Relaxed structures: Ga2Sc3N5

Biaxial strain was applied to Ga2Sc3N5 in the (010) plane. Positive strain is tensile. The atoms and the rest of the lattice relaxed, so that the only stress is the imposed one.

Ga2Sc3N5 (C2/m), relaxed in r2SCAN (VASP):
{"group": "C2/m", "cell": {"a": 9.735, "b": 4.463, "c": 6.836, "beta": 133.65}, "sites": [["Ga", "4i", 0.199, 0, 0.5972], ["N", "2b", 0, 0.5, 0], ["N", "4i", 0.1008, 0, 0.7919], ["N", "4i", 0.2035, 0.5, 0.5929], ["Sc", "2a", 0, 0, 0], ["Sc", "4i", 0.0976, 0.5, 0.7955]]}

Ga2Sc3N5 (C2/m), +1% biaxial strain in the (010) plane, relaxed in r2SCAN (VASP):
{"group": "C2/m", "cell": {"a": 9.833, "b": 4.429, "c": 6.905, "beta": 133.66}, "sites": [["Ga", "4i", 0.1987, 0, 0.5965], ["N", "2b", 0, 0.5, 0], ["N", "4i", 0.101, 0, 0.7928], ["N", "4i", 0.2034, 0.5, 0.5927], ["Sc", "2a", 0, 0, 0], ["Sc", "4i", 0.0973, 0.5, 0.7954]]}

Ga2Sc3N5 (C2/m), +1% biaxial strain in the (010) plane, relaxed in PBEsol (Quantum ESPRESSO):
{"group": "C2/m", "cell": {"a": 9.78, "b": 4.398, "c": 6.86, "beta": 133.66}, "sites": [["Ga", "4i", 0.1996, 0, 0.5981], ["N", "2b", 0, 0.5, 0], ["N", "4i", 0.1019, 0, 0.796], ["N", "4i", 0.2027, 0.5, 0.5931], ["Sc", "2a", 0, 0, 0], ["Sc", "4i", 0.098, 0.5, 0.796]]}

Ga2Sc3N5 (C2/m), +2% biaxial strain in the (010) plane, relaxed in r2SCAN (VASP):
{"group": "C2/m", "cell": {"a": 9.931, "b": 4.397, "c": 6.973, "beta": 133.66}, "sites": [["Ga", "4i", 0.1989, 0, 0.5964], ["N", "2b", 0, 0.5, 0], ["N", "4i", 0.1013, 0, 0.7939], ["N", "4i", 0.2033, 0.5, 0.5925], ["Sc", "2a", 0, 0, 0], ["Sc", "4i", 0.0971, 0.5, 0.7953]]}

Ga2Sc3N5 (C2/m), +2% biaxial strain in the (010) plane, relaxed in PBEsol (Quantum ESPRESSO):
{"group": "C2/m", "cell": {"a": 9.877, "b": 4.367, "c": 6.928, "beta": 133.66}, "sites": [["Ga", "4i", 0.1998, 0, 0.598], ["N", "2b", 0, 0.5, 0], ["N", "4i", 0.1022, 0, 0.7973], ["N", "4i", 0.2026, 0.5, 0.5929], ["Sc", "2a", 0, 0, 0], ["Sc", "4i", 0.0978, 0.5, 0.796]]}

Ga2Sc3N5 (C2/m), +3% biaxial strain in the (010) plane, relaxed in r2SCAN (VASP):
{"group": "C2/m", "cell": {"a": 10.028, "b": 4.367, "c": 7.041, "beta": 133.66}, "sites": [["Ga", "4i", 0.199, 0, 0.5961], ["N", "2b", 0, 0.5, 0], ["N", "4i", 0.1016, 0, 0.795], ["N", "4i", 0.2032, 0.5, 0.5923], ["Sc", "2a", 0, 0, 0], ["Sc", "4i", 0.0969, 0.5, 0.7954]]}

Ga2Sc3N5 (C2/m), +3% biaxial strain in the (010) plane, relaxed in PBEsol (Quantum ESPRESSO):
{"group": "C2/m", "cell": {"a": 9.974, "b": 4.339, "c": 6.996, "beta": 133.66}, "sites": [["Ga", "4i", 0.2, 0, 0.5979], ["N", "2b", 0, 0.5, 0], ["N", "4i", 0.1026, 0, 0.7987], ["N", "4i", 0.2024, 0.5, 0.5926], ["Sc", "2a", 0, 0, 0], ["Sc", "4i", 0.0977, 0.5, 0.7961]]}

Ga2Sc3N5 (C2/m), +3% biaxial strain in the (010) plane, other dimensions held, relaxed in r2SCAN (VASP):
{"group": "C2/m", "cell": {"a": 10.028, "b": 4.463, "c": 7.041, "beta": 133.66}, "sites": [["Ga", "4i", 0.1981, 0, 0.595], ["N", "2b", 0, 0.5, 0], ["N", "4i", 0.1012, 0, 0.7938], ["N", "4i", 0.2032, 0.5, 0.5923], ["Sc", "2a", 0, 0, 0], ["Sc", "4i", 0.0965, 0.5, 0.7955]]}

Ga2Sc3N5 (C2/m), +3% biaxial strain in the (010) plane, other dimensions held, relaxed in PBEsol (Quantum ESPRESSO):
{"group": "C2/m", "cell": {"a": 9.974, "b": 4.431, "c": 6.996, "beta": 133.66}, "sites": [["Ga", "4i", 0.1991, 0, 0.5966], ["N", "2b", 0, 0.5, 0], ["N", "4i", 0.1022, 0, 0.7975], ["N", "4i", 0.2024, 0.5, 0.5927], ["Sc", "2a", 0, 0, 0], ["Sc", "4i", 0.0974, 0.5, 0.7963]]}
